Relaxed structures: Ga4P3As

A uniaxial stress strained Ga4P3As along [010]. Positive strain is tensile. Indices refer to the conventional cell of the ordered crystal (Cm). On the cubic axes of the simpler crystal in which P and As aren't told apart, [010] is of the type <110>. The atoms and the rest of the lattice relaxed, so that the only stress is the imposed one.

Ga4P3As (Cm), relaxed in PBE (VASP):
{"group": "Cm", "cell": {"a": 13.045, "b": 3.936, "c": 6.812, "beta": 100.05}, "sites": [["As", "2a", 0.3129, 0.5, 0.9379], ["Ga", "2a", 0.0054, 0, 0.0015], ["Ga", "2a", 0.2472, 0, 0.7412], ["Ga", "2a", 0.2488, 0.5, 0.2572], ["Ga", "2a", 0.4985, 0, 0.5], ["P", "2a", 0.0615, 0, 0.6846], ["P", "2a", 0.0634, 0.5, 0.1905], ["P", "2a", 0.3122, 0, 0.4371]]}

Ga4P3As (Cm), -3% uniaxial strain along [010], relaxed in PBE (VASP):
{"group": "Cm", "cell": {"a": 13.08, "b": 3.818, "c": 6.868, "beta": 99.49}, "sites": [["As", "2a", 0.1865, 0, 0.0604], ["Ga", "2a", 0.0019, 0.5, 0.5015], ["Ga", "2a", 0.2517, 0, 0.7443], ["Ga", "2a", 0.2534, 0.5, 0.2603], ["Ga", "2a", 0.4951, 0.5, 0.0001], ["P", "2a", 0.1872, 0.5, 0.5613], ["P", "2a", 0.4362, 0, 0.8081], ["P", "2a", 0.438, 0.5, 0.314]]}

Ga4P3As (Cm), -1.5% uniaxial strain along [010], relaxed in PBE (VASP):
{"group": "Cm", "cell": {"a": 13.063, "b": 3.877, "c": 6.84, "beta": 99.77}, "sites": [["As", "2a", 0.1868, 0, 0.0613], ["Ga", "2a", 0.0017, 0.5, 0.5007], ["Ga", "2a", 0.2514, 0, 0.7436], ["Ga", "2a", 0.2531, 0.5, 0.2595], ["Ga", "2a", 0.4948, 0.5, 0.9992], ["P", "2a", 0.1875, 0.5, 0.5622], ["P", "2a", 0.4364, 0, 0.8088], ["P", "2a", 0.4382, 0.5, 0.3147]]}

Ga4P3As (Cm), +1.5% uniaxial strain along [010], relaxed in PBE (VASP):
{"group": "Cm", "cell": {"a": 13.028, "b": 3.995, "c": 6.783, "beta": 100.35}, "sites": [["As", "2a", 0.3126, 0.5, 0.9371], ["Ga", "2a", 0.0057, 0, 0.0021], ["Ga", "2a", 0.2474, 0, 0.742], ["Ga", "2a", 0.2491, 0.5, 0.258], ["Ga", "2a", 0.4987, 0, 0.5006], ["P", "2a", 0.0613, 0, 0.6838], ["P", "2a", 0.0632, 0.5, 0.1899], ["P", "2a", 0.312, 0, 0.4364]]}

Ga4P3As (Cm), +3% uniaxial strain along [010], relaxed in PBE (VASP):
{"group": "Cm", "cell": {"a": 13.012, "b": 4.054, "c": 6.754, "beta": 100.65}, "sites": [["As", "2a", 0.3124, 0.5, 0.9364], ["Ga", "2a", 0.0059, 0, 0.0027], ["Ga", "2a", 0.2477, 0, 0.7429], ["Ga", "2a", 0.2493, 0.5, 0.2588], ["Ga", "2a", 0.4989, 0, 0.5011], ["P", "2a", 0.0611, 0, 0.6831], ["P", "2a", 0.063, 0.5, 0.1892], ["P", "2a", 0.3118, 0, 0.4358]]}

Ga4P3As (Cm), +3% uniaxial strain along [010], other dimensions held, relaxed in PBE (VASP):
{"group": "Cm", "cell": {"a": 13.045, "b": 4.054, "c": 6.811, "beta": 100.05}, "sites": [["As", "2a", 0.3123, 0.5, 0.9362], ["Ga", "2a", 0.0058, 0, 0.0028], ["Ga", "2a", 0.2477, 0, 0.7427], ["Ga", "2a", 0.2493, 0.5, 0.2585], ["Ga", "2a", 0.4989, 0, 0.5012], ["P", "2a", 0.0611, 0, 0.6834], ["P", "2a", 0.063, 0.5, 0.1894], ["P", "2a", 0.3118, 0, 0.4358]]}
